Relaxed structures: CuAlSe2

In CuAlSe2, one Al atom in 9 was replaced by Si or In. All runs used one cell of 36 atoms, in which the atoms and the lattice relaxed.

CuAlSe2 (Amm2), relaxed in rev-vdW-DF2 (Quantum ESPRESSO):
{"group": "Amm2", "cell": {"a": 3.544, "b": 3.532, "c": 12.989}, "sites": [["Al", "2a", 0, 0, 0.8216], ["Cu", "2b", 0.5, 0, 0.1631], ["Se", "2a", 0, 0, 0.6355], ["Se", "2b", 0.5, 0, 0.3798]]}

Si substituting for Al in CuAlSe2 (Amm2), 1 in 9, relaxed in rev-vdW-DF2 (Quantum ESPRESSO):
{"group": "Amm2", "cell": {"a": 10.648, "b": 10.629, "c": 12.939}, "sites": [["Al", "4c", 0.3311, 0, 0.8206], ["Al", "4d", 0, 0.1684, 0.32], ["Al", "8f", 0.3355, 0.1638, 0.322], ["Cu", "2b", 0.5, 0, 0.1387], ["Cu", "4c", 0.1667, 0, 0.1673], ["Cu", "4e", 0.5, 0.1665, 0.667], ["Cu", "8f", 0.1676, 0.1681, 0.6633], ["Se", "2a", 0, 0, 0.6492], ["Se", "2b", 0.5, 0, 0.3843], ["Se", "4c", 0.1644, 0, 0.3791], ["Se", "4c", 0.3316, 0, 0.6344], ["Se", "4d", 0, 0.1678, 0.1333], ["Se", "4e", 0.5, 0.1632, 0.8778], ["Se", "8f", 0.1713, 0.1719, 0.8789], ["Se", "8f", 0.3348, 0.1655, 0.1345], ["Si", "2a", 0, 0, 0.8341]]}

Si substituting for Al in CuAlSe2 (Amm2), 1 in 9, relaxed in LDA (CP2K):
{"group": "Amm2", "cell": {"a": 10.445, "b": 10.437, "c": 12.813}, "sites": [["Al", "4c", 0.3319, 0, 0.8165], ["Al", "4d", 0, 0.1679, 0.316], ["Al", "8f", 0.3345, 0.1652, 0.3174], ["Cu", "2b", 0.5, 0, 0.1695], ["Cu", "4c", 0.1662, 0, 0.1713], ["Cu", "4e", 0.5, 0.1664, 0.671], ["Cu", "8f", 0.1688, 0.169, 0.6724], ["Se", "2a", 0, 0, 0.6483], ["Se", "2b", 0.5, 0, 0.3789], ["Se", "4c", 0.1649, 0, 0.3764], ["Se", "4c", 0.3318, 0, 0.6313], ["Se", "4d", 0, 0.1681, 0.1305], ["Se", "4e", 0.5, 0.1639, 0.8758], ["Se", "8f", 0.1701, 0.1706, 0.8775], ["Se", "8f", 0.3345, 0.1657, 0.1315], ["Si", "2a", 0, 0, 0.8311]]}

In substituting for Al in CuAlSe2 (Amm2), 1 in 9, relaxed in rev-vdW-DF2 (Quantum ESPRESSO):
{"group": "Amm2", "cell": {"a": 10.653, "b": 10.612, "c": 13.142}, "sites": [["Al", "4c", 0.3266, 0, 0.8257], ["Al", "4d", 0, 0.1732, 0.3251], ["Al", "8f", 0.3354, 0.1655, 0.3236], ["Cu", "2b", 0.5, 0, 0.1367], ["Cu", "4c", 0.1687, 0, 0.1795], ["Cu", "4e", 0.5, 0.168, 0.6811], ["Cu", "8f", 0.1667, 0.1673, 0.6321], ["In", "2a", 0, 0, 0.8198], ["Se", "2a", 0, 0, 0.6157], ["Se", "2b", 0.5, 0, 0.385], ["Se", "4c", 0.1638, 0, 0.3778], ["Se", "4c", 0.3292, 0, 0.6412], ["Se", "4d", 0, 0.1693, 0.1412], ["Se", "4e", 0.5, 0.1631, 0.8803], ["Se", "8f", 0.1768, 0.1778, 0.8896], ["Se", "8f", 0.3346, 0.1662, 0.1394]]}

In substituting for Al in CuAlSe2 (Amm2), 1 in 9, relaxed in LDA (CP2K):
{"group": "Amm2", "cell": {"a": 10.455, "b": 10.426, "c": 13.083}, "sites": [["Al", "4c", 0.3272, 0, 0.8235], ["Al", "4d", 0, 0.1726, 0.3231], ["Al", "8f", 0.3349, 0.1658, 0.3208], ["Cu", "2b", 0.5, 0, 0.1406], ["Cu", "4c", 0.1704, 0, 0.1857], ["Cu", "4e", 0.5, 0.1695, 0.687], ["Cu", "8f", 0.1665, 0.167, 0.6359], ["In", "2a", 0, 0, 0.816], ["Se", "2a", 0, 0, 0.6147], ["Se", "2b", 0.5, 0, 0.3807], ["Se", "4c", 0.1641, 0, 0.3786], ["Se", "4c", 0.3309, 0, 0.6409], ["Se", "4d", 0, 0.1681, 0.1409], ["Se", "4e", 0.5, 0.1636, 0.8803], ["Se", "8f", 0.176, 0.1768, 0.8873], ["Se", "8f", 0.3341, 0.1666, 0.138]]}
